Relaxed structures: KNbO3

The amount of V in KNbO3 was varied, by putting it in place of one Nb atom in cells of 35 and 20 atoms. In each cell the atoms and the lattice relaxed.

V substituting for Nb in KNbO3 (R3m), 14.3% V, relaxed in HSE06 (VASP):
{"group": "R3", "cell": {"a": 14.961, "c": 6.977}, "sites": [["K", "3a", 0, 0, 0.0071], ["K", "9b", 0.0464, 0.2369, 0.6657], ["K", "9b", 0.1461, 0.7147, 0.0007], ["Nb", "9b", 0.0477, 0.2364, 0.1821], ["Nb", "9b", 0.1423, 0.7166, 0.5149], ["O", "9b", 0.0236, 0.6176, 0.3166], ["O", "9b", 0.0262, 0.1221, 0.3167], ["O", "9b", 0.0691, 0.8553, 0.9787], ["O", "9b", 0.0719, 0.3595, 0.9807], ["O", "9b", 0.1104, 0.0882, 0.6418], ["O", "9b", 0.1665, 0.8311, 0.3148], ["O", "9b", 0.1915, 0.4532, 0.6479], ["V", "3a", 0, 0, 0.5307]]}

V substituting for Nb in KNbO3 (R3m), 14.3% V, relaxed in PBEsol (VASP):
{"group": "R3", "cell": {"a": 14.909, "c": 6.93}, "sites": [["K", "3a", 0, 0, 0.9943], ["K", "9b", 0.0479, 0.8122, 0.6675], ["K", "9b", 0.1425, 0.4294, 0.0022], ["Nb", "9b", 0.0494, 0.8093, 0.1572], ["Nb", "9b", 0.1449, 0.4315, 0.4873], ["O", "9b", 0.0025, 0.5028, 0.0178], ["O", "9b", 0.0223, 0.9104, 0.3561], ["O", "9b", 0.0251, 0.4052, 0.3501], ["O", "9b", 0.0705, 0.2127, 0.0175], ["O", "9b", 0.0728, 0.7155, 0.0162], ["O", "9b", 0.12, 0.0256, 0.6794], ["O", "9b", 0.19, 0.737, 0.6862], ["V", "3a", 0, 0, 0.4736]]}

V substituting for Nb in KNbO3 (R3m), 14.3% V, relaxed in r2SCAN (VASP):
{"group": "R3", "cell": {"a": 14.973, "c": 6.971}, "sites": [["K", "3a", 0, 0, 0.0051], ["K", "9b", 0.0465, 0.2371, 0.665], ["K", "9b", 0.1456, 0.7146, 0.9999], ["Nb", "9b", 0.047, 0.2355, 0.1812], ["Nb", "9b", 0.1425, 0.7161, 0.512], ["O", "9b", 0.0237, 0.6177, 0.3166], ["O", "9b", 0.0256, 0.1204, 0.3192], ["O", "9b", 0.0698, 0.8562, 0.9797], ["O", "9b", 0.072, 0.3589, 0.9823], ["O", "9b", 0.1115, 0.0892, 0.6427], ["O", "9b", 0.1664, 0.8311, 0.3151], ["O", "9b", 0.1913, 0.4536, 0.6485], ["V", "3a", 0, 0, 0.5271]]}

V substituting for Nb in KNbO3 (R3m), 14.3% V, relaxed in WC (SIESTA):
{"group": "R3", "cell": {"a": 14.902, "c": 6.923}, "sites": [["K", "3a", 0, 0, 0.0043], ["K", "9b", 0.0466, 0.2375, 0.6636], ["K", "9b", 0.1452, 0.7146, 0.9981], ["Nb", "9b", 0.0464, 0.2348, 0.1778], ["Nb", "9b", 0.1426, 0.7158, 0.5069], ["O", "9b", 0.0244, 0.6181, 0.3179], ["O", "9b", 0.0254, 0.1192, 0.3221], ["O", "9b", 0.0709, 0.8571, 0.9815], ["O", "9b", 0.0718, 0.3578, 0.9847], ["O", "9b", 0.1122, 0.0899, 0.6446], ["O", "9b", 0.1664, 0.8302, 0.3162], ["O", "9b", 0.191, 0.4543, 0.6498], ["V", "3a", 0, 0, 0.5254]]}

V substituting for Nb in KNbO3 (R3m), 25% V, relaxed in HSE06 (VASP):
{"group": "R3m", "cell": {"a": 11.266, "c": 6.954}, "sites": [["K", "3a", 0, 0, 0.0004], ["K", "9b", 0.167, 0.334, 0.3336], ["Nb", "9b", 0.1709, 0.3418, 0.8464], ["O", "9b", 0.0775, 0.1551, 0.642], ["O", "9b", 0.1681, 0.084, 0.3176], ["O", "18c", 0.0003, 0.2504, 0.9813], ["V", "3a", 0, 0, 0.5327]]}

V substituting for Nb in KNbO3 (R3m), 25% V, relaxed in PBEsol (VASP):
{"group": "R3m", "cell": {"a": 11.231, "c": 6.908}, "sites": [["K", "3a", 0, 0, 0.9984], ["K", "9b", 0.1671, 0.3341, 0.3322], ["Nb", "9b", 0.1718, 0.3435, 0.8413], ["O", "9b", 0.0787, 0.1573, 0.6445], ["O", "9b", 0.1658, 0.0829, 0.3203], ["O", "18c", 0.0836, 0.4162, 0.6493], ["V", "3a", 0, 0, 0.5304]]}

V substituting for Nb in KNbO3 (R3m), 25% V, relaxed in r2SCAN (VASP):
{"group": "R3m", "cell": {"a": 11.276, "c": 6.946}, "sites": [["K", "3a", 0, 0, 0.9984], ["K", "9b", 0.1671, 0.3342, 0.3328], ["Nb", "9b", 0.1714, 0.3429, 0.8438], ["O", "9b", 0.0783, 0.1566, 0.6432], ["O", "9b", 0.1664, 0.0832, 0.3193], ["O", "18c", 0.0833, 0.4164, 0.6489], ["V", "3a", 0, 0, 0.5305]]}

V substituting for Nb in KNbO3 (R3m), 25% V, relaxed in WC (SIESTA):
{"group": "R3m", "cell": {"a": 11.233, "c": 6.905}, "sites": [["K", "3a", 0, 0, 0.9972], ["K", "9b", 0.1671, 0.3342, 0.3315], ["Nb", "9b", 0.1723, 0.3447, 0.8388], ["O", "9b", 0.0788, 0.1577, 0.6456], ["O", "9b", 0.1649, 0.0824, 0.3216], ["O", "18c", 0.0838, 0.416, 0.6498], ["V", "3a", 0, 0, 0.531]]}
